Relaxed structures from a DFT study of GaN (P63mc) with Ge on 1.39% of the N sites (6.1×10²⁰ cm⁻³); periodic array of neutral dopants, at the undoped r2SCAN lattice

They can include metastable forms, forms that only their symmetry keeps from distorting, and reference structures, such as a clean host or a free molecule. Many lattices were held, and may come from another functional.

A doped cell (72 Ga, 1 Ge and 71 N atoms, net moment 1 μB), relaxed in r2SCAN on the undoped crystal's lattice:
144
Lattice="0 11.0292 0 -9.5516 5.5146 0 0 0 15.5533" pbc="T T T"
Ge 0 1.838 1.906
N -3.184 7.353 1.939
N -6.368 12.867 1.939
N -4.753 4.582 1.955
N -1.622 4.674 1.953
N -6.285 7.339 1.953
N 0 7.379 1.955
N -1.645 10.045 1.953
N -4.798 10.097 1.955
N -7.93 10.189 1.953
N -3.267 12.854 1.953
N -7.906 15.56 1.953
Ga -3.161 3.663 2.596
Ga -4.721 6.41 2.598
Ga -1.599 6.493 2.598
Ga -6.391 9.178 2.596
Ga -3.231 9.155 2.598
Ga 0 9.218 2.596
Ga -4.831 11.925 2.598
Ga -7.952 12.008 2.598
Ga -6.32 14.67 2.598
Ga 0 3.943 2.723
Ga -7.729 6.3 2.723
Ga -1.823 11.815 2.723
N -3.177 3.672 4.555
N 0 3.739 4.647
N -7.905 6.402 4.647
N -4.764 6.429 4.553
N -1.594 6.446 4.553
N -6.375 9.187 4.555
N -3.194 9.183 4.553
N 0 9.199 4.555
N -4.788 11.944 4.553
N -1.646 11.917 4.647
N -7.958 11.961 4.553
N -6.358 14.698 4.553
Ga 0 1.838 5.149
Ga -4.772 4.593 5.191
Ga -1.615 4.619 5.23
Ga -6.336 7.361 5.23
Ga -3.184 7.353 5.202
Ga 0 7.357 5.191
Ga -7.937 10.134 5.23
Ga -4.779 10.108 5.191
Ga -1.601 10.078 5.23
Ga -6.368 12.867 5.202
Ga -3.216 12.876 5.23
Ga -7.951 15.593 5.23
N 0 1.838 7.122
N -4.778 4.597 7.14
N 0 7.35 7.14
N -3.184 7.353 7.148
N -4.773 10.112 7.14
N -6.368 12.867 7.148
N -1.604 4.604 7.169
N -6.354 7.359 7.169
N -7.947 10.119 7.169
N -1.594 10.095 7.169
N -3.198 12.874 7.169
N -7.958 15.61 7.169
Ga -1.591 0.92 7.768
Ga -6.359 3.672 7.791
Ga -3.194 3.682 7.792
Ga 0 3.675 7.768
Ga -7.961 6.434 7.768
Ga -4.768 6.428 7.791
Ga -1.591 6.443 7.791
Ga -6.358 9.197 7.792
Ga -3.192 9.187 7.791
Ga 0 9.18 7.792
Ga -4.784 11.943 7.791
Ga -7.96 11.958 7.791
N -6.359 3.672 9.735
N -3.191 3.681 9.731
N 0 3.681 9.722
N -7.956 6.432 9.722
N -4.768 6.428 9.735
N -1.591 6.444 9.735
N -6.361 9.195 9.731
N -3.193 9.187 9.735
N 0 9.183 9.731
N -4.784 11.943 9.735
N -1.596 11.946 9.722
N -7.96 11.958 9.735
Ga 0 1.838 10.347
Ga -4.776 4.595 10.381
Ga -1.599 4.602 10.35
Ga -6.359 7.356 10.35
Ga -3.184 7.353 10.379
Ga 0 7.353 10.381
Ga -7.952 10.116 10.35
Ga -4.776 10.11 10.381
Ga -1.594 10.101 10.35
Ga -6.368 12.867 10.379
Ga -3.193 12.871 10.35
Ga -7.958 15.615 10.35
N 0 1.838 12.3
N -4.775 4.595 12.328
N -1.61 4.609 12.291
N -6.347 7.362 12.291
N -3.184 7.353 12.326
N 0 7.353 12.328
N -7.941 10.123 12.291
N -4.776 10.11 12.328
N -1.594 10.088 12.291
N -6.368 12.867 12.326
N -3.204 12.877 12.291
N -7.958 15.602 12.291
Ga 0 3.713 12.877
Ga -7.928 6.416 12.877
Ga -1.623 11.93 12.877
Ga -6.366 3.675 12.96
Ga -3.18 3.674 12.957
Ga -4.774 6.433 12.96
Ga -1.592 6.436 12.96
Ga -6.371 9.189 12.957
Ga -3.185 9.19 12.96
Ga 0 9.195 12.957
Ga -4.778 11.948 12.96
Ga -7.959 11.95 12.96
N 0 3.741 14.796
N -7.904 6.401 14.796
N -1.648 11.916 14.796
N -6.359 3.675 14.911
N -3.17 3.668 14.916
N -4.77 6.427 14.911
N -1.589 6.442 14.911
N -6.382 9.183 14.916
N -3.192 9.189 14.911
N 0 9.207 14.916
N -4.782 11.942 14.911
N -7.962 11.957 14.911
Ga 0 1.838 15.228
Ga -7.95 4.61 15.542
Ga -4.764 4.589 15.549
Ga -1.575 4.597 15.542
Ga -6.375 7.337 15.542
Ga -3.184 7.353 15.54
Ga 0 7.366 15.549
Ga -7.977 10.112 15.542
Ga -4.788 10.103 15.549
Ga -1.602 10.124 15.542
Ga -6.368 12.867 15.54
Ga -3.177 12.852 15.542
